Crystal record: Ca6SnPbO2 (Fm-3m)

This crystal was derived from Ca3PbO (Pm-3m) by replacing 50% of the Pb by Sn in an ordered pattern.

Quantum ESPRESSO relaxed the cell in PBE, with GBRV 1.5 ultrasoft PBE pseudopotentials, cutoffs of 60 Ry for the orbitals and 480 Ry for the density, and Gaussian smearing of 0.02 eV. That geometry also served for the hybrid r2SCAN0 (VASP). A copy was also relaxed with the machine-learned potential MACE-MPA-0 and r2SCAN (VASP).

Computing times, on virtual CPUs of a shared server
Method | k-points | One run
PBE (Quantum ESPRESSO) | 5×5×5 | 8.5 min on 2 CPUs
r2SCAN (VASP) | 5×5×5 | not given
r2SCAN0 (VASP) | 3×3×3 | not given
MACE-MPA-0 | n/a | under 1 s on 1 CPU
One run is the wall time to compute the 10-atom cell from scratch, at fixed geometry with those k-points, plus any analysis of its bands, orbitals and charges, which differs between methods.

Spin-orbit coupling is left out of the properties listed below, though the crystal holds Pb.

The crystal is cubic (Fm-3m). Its primitive cell in extended XYZ format, in Å:
10
Lattice="4.8564 0 4.8564 0 4.8564 4.8564 0 -4.8564 4.8564" pbc="T T T"
O 2.428 -2.428 7.285
O 2.428 2.428 7.285
Ca 2.428 0 2.428
Ca 2.428 0 7.285
Ca 0 2.428 2.428
Ca 0 -2.428 2.428
Ca 2.428 -2.428 4.856
Ca 2.428 2.428 4.856
Sn 0 0 0
Pb 0 0 4.856

Property | PBE | r2SCAN0 | MACE-MPA-0 | r2SCAN
Band gap (eV) | 0.00 | 1.15 | n/a | 0.13
Formation energy (eV/atom) | −1.595 | n/a | −1.649 | n/a
Volume per atom (Å³) | 22.91 | n/a | 23.37 | 22.69
Bulk modulus (GPa) | 53 | n/a | 57 | 59
Shear modulus (GPa) | n/a | n/a | 42 | 50
Debye temperature from elasticity (K) | n/a | n/a | 360 | 393

It has no band gap in PBE.

At 0 K, local-orbital LDA in the program SIESTA finds no imaginary vibration at the zone centre.